Relaxed structures: TaOsRh2

In TaOsRh2, a fraction x of the Ta atoms was replaced by Nb. Every composition used one cell of 12 atoms with 3 of these sites, and the atoms and the lattice relaxed.

TaOsRh2 (C2/m), relaxed in r2SCAN (our DFT code):
{"group": "C2/m", "cell": {"a": 5.458, "b": 5.457, "c": 3.914, "beta": 90.01}, "sites": [["Os", "2b", 0, 0.5, 0], ["Rh", "4f", 0.25, 0.25, 0.5], ["Ta", "2a", 0, 0, 0]]}

TaOsRh2 (C2/m), relaxed in PBEsol (our DFT code):
{"group": "C2/m", "cell": {"a": 5.441, "b": 5.441, "c": 3.887, "beta": 90.01}, "sites": [["Os", "2b", 0, 0.5, 0], ["Rh", "4f", 0.25, 0.25, 0.5], ["Ta", "2a", 0, 0, 0]]}

TaOsRh2 (C2/m), relaxed in optPBE-vdW (VASP):
{"group": "C2/m", "cell": {"a": 5.513, "b": 5.513, "c": 3.95, "beta": 90.01}, "sites": [["Os", "2b", 0, 0.5, 0], ["Rh", "4f", 0.25, 0.25, 0.5], ["Ta", "2a", 0, 0, 0]]}

TaOsRh2 (C2/m), relaxed in HSE06 (our DFT code):
{"group": "C2/m", "cell": {"a": 5.429, "b": 5.429, "c": 3.91, "beta": 90.02}, "sites": [["Os", "2b", 0, 0.5, 0], ["Rh", "4f", 0.25, 0.25, 0.5], ["Ta", "2a", 0, 0, 0]]}

Ta2NbOs3Rh6 (C2/m), relaxed in PBEsol (our DFT code):
{"group": "C2/m", "cell": {"a": 9.487, "b": 5.439, "c": 6.687, "beta": 90.57}, "sites": [["Nb", "2a", 0, 0, 0], ["Os", "2b", 0, 0.5, 0], ["Os", "4i", 0.1666, 0, 0.3332], ["Rh", "4e", 0.25, 0.25, 0], ["Rh", "8j", 0.0834, 0.25, 0.6666], ["Ta", "4i", 0.1667, 0.5, 0.3329]]}

Ta2NbOs3Rh6 (C2/m), relaxed in optPBE-vdW (VASP):
{"group": "C2/m", "cell": {"a": 9.632, "b": 5.512, "c": 6.781, "beta": 90.73}, "sites": [["Nb", "2a", 0, 0, 0], ["Os", "2b", 0, 0.5, 0], ["Os", "4i", 0.1666, 0, 0.3333], ["Rh", "4e", 0.25, 0.25, 0], ["Rh", "8j", 0.0834, 0.25, 0.6666], ["Ta", "4i", 0.1667, 0.5, 0.3328]]}

Ta2NbOs3Rh6 (C2/m), relaxed in HSE06 (our DFT code):
{"group": "C2/m", "cell": {"a": 9.515, "b": 5.426, "c": 6.689, "beta": 91.0}, "sites": [["Nb", "2a", 0, 0, 0], ["Os", "2b", 0, 0.5, 0], ["Os", "4i", 0.1666, 0, 0.3331], ["Rh", "4e", 0.25, 0.25, 0], ["Rh", "8j", 0.0835, 0.2499, 0.6666], ["Ta", "4i", 0.1666, 0.5, 0.3328]]}

TaNb2Os3Rh6 (C2/m), relaxed in PBEsol (our DFT code):
{"group": "C2/m", "cell": {"a": 9.487, "b": 5.438, "c": 6.685, "beta": 90.59}, "sites": [["Nb", "4i", 0.1667, 0.5, 0.8339], ["Os", "2d", 0, 0.5, 0.5], ["Os", "4i", 0.1667, 0, 0.8334], ["Rh", "4f", 0.25, 0.25, 0.5], ["Rh", "8j", 0.0832, 0.25, 0.1668], ["Ta", "2c", 0, 0, 0.5]]}

TaNb2Os3Rh6 (C2/m), relaxed in optPBE-vdW (VASP):
{"group": "C2/m", "cell": {"a": 9.631, "b": 5.51, "c": 6.78, "beta": 90.75}, "sites": [["Nb", "4i", 0.1667, 0.5, 0.834], ["Os", "2d", 0, 0.5, 0.5], ["Os", "4i", 0.1667, 0, 0.8334], ["Rh", "4f", 0.25, 0.25, 0.5], ["Rh", "8j", 0.0832, 0.25, 0.1668], ["Ta", "2c", 0, 0, 0.5]]}

TaNb2Os3Rh6 (C2/m), relaxed in HSE06 (our DFT code):
{"group": "C2/m", "cell": {"a": 9.514, "b": 5.424, "c": 6.686, "beta": 91.03}, "sites": [["Nb", "4i", 0.1667, 0.5, 0.8339], ["Os", "2d", 0, 0.5, 0.5], ["Os", "4i", 0.1668, 0, 0.8336], ["Rh", "4f", 0.25, 0.25, 0.5], ["Rh", "8j", 0.0832, 0.2501, 0.1667], ["Ta", "2c", 0, 0, 0.5]]}

NbOsRh2 (C2/m), relaxed in r2SCAN (our DFT code):
{"group": "C2/m", "cell": {"a": 5.458, "b": 5.458, "c": 3.917, "beta": 90.01}, "sites": [["Nb", "2a", 0, 0, 0], ["Os", "2b", 0, 0.5, 0], ["Rh", "4f", 0.25, 0.25, 0.5]]}

NbOsRh2 (C2/m), relaxed in PBEsol (our DFT code):
{"group": "C2/m", "cell": {"a": 5.437, "b": 5.437, "c": 3.887, "beta": 90.01}, "sites": [["Nb", "2a", 0, 0, 0], ["Os", "2b", 0, 0.5, 0], ["Rh", "4f", 0.25, 0.25, 0.5]]}

NbOsRh2 (C2/m), relaxed in optPBE-vdW (VASP):
{"group": "C2/m", "cell": {"a": 5.508, "b": 5.509, "c": 3.95, "beta": 90.01}, "sites": [["Nb", "2a", 0, 0, 0], ["Os", "2b", 0, 0.5, 0], ["Rh", "4f", 0.25, 0.25, 0.5]]}

NbOsRh2 (started in C2/m), relaxed in HSE06 (our DFT code):
{"group": "P4/mmm", "cell": {"a": 3.833, "c": 3.909}, "sites": [["Nb", "1a", 0, 0, 0], ["Os", "1c", 0.5, 0.5, 0], ["Rh", "2e", 0, 0.5, 0.5]]}
